Crystal record: BaMoS4 (I41/a)

BaMoS4 was built from BaMoO4 (I41/a) by replacing O by S.

PBEsol: plane-wave DFT (VASP), gave the structure
HSE06@PBE: hybrid DFT (GPAW), at the PBEsol geometry
PET-OMAD-S: machine-learned potential, relaxed for itself
mBJ: DFT with a model potential (VASP), at the PBEsol geometry

Computing times, on virtual CPUs of a shared AMD EPYC server
Method | k-points | One run
PBEsol (VASP) | 4×4×4 | not given
mBJ (VASP) | 4×4×4 | not given
HSE06@PBE (GPAW) | 2×2×2 | 3.2 min on 4 CPUs
PET-OMAD-S | n/a | under 1 s on 1 CPU
One run is the wall time to compute the 12-atom cell from scratch, at fixed geometry with those k-points, plus any analysis of its bands, orbitals and charges, which differs between methods.

The formation energy's elemental references include the S8 molecule.

Property | Method and value
Band gap (eV) | PBEsol gives 0.96, HSE06@PBE gives 1.89, mBJ gives 1.28
Formation energy (eV/atom) | PBEsol gives −0.989
Volume per atom (Å³) | PBEsol gives 27.17, PET-OMAD-S gives 27.06
Harmonic-mean electron mass (m_e) | PBEsol gives 1.475
Harmonic-mean hole mass (m_e) | PBEsol gives 1.08
Highest TO phonon at Γ (cm⁻¹) | PBEsol gives 492, PET-OMAD-S gives 495

In PBEsol the gap is indirect; the valence edge is mainly S p; the conduction edge is mainly Mo d.

At 0 K, PBEsol finds it unstable, with imaginary vibration at the zone centre (down to 34i cm⁻¹).

Tetragonal, I41/a (No. 88, origin choice 1), with a = 6.337 Å, c = 16.240 Å
S 16f (0.263, 0.103, 0.0771)
Mo 4a (0, 0, 0)
Ba 4b (0, 0, 1/2)

Ba has 8 S at 3.19 to 3.25 Å; Mo has 4 S at 2.18 Å.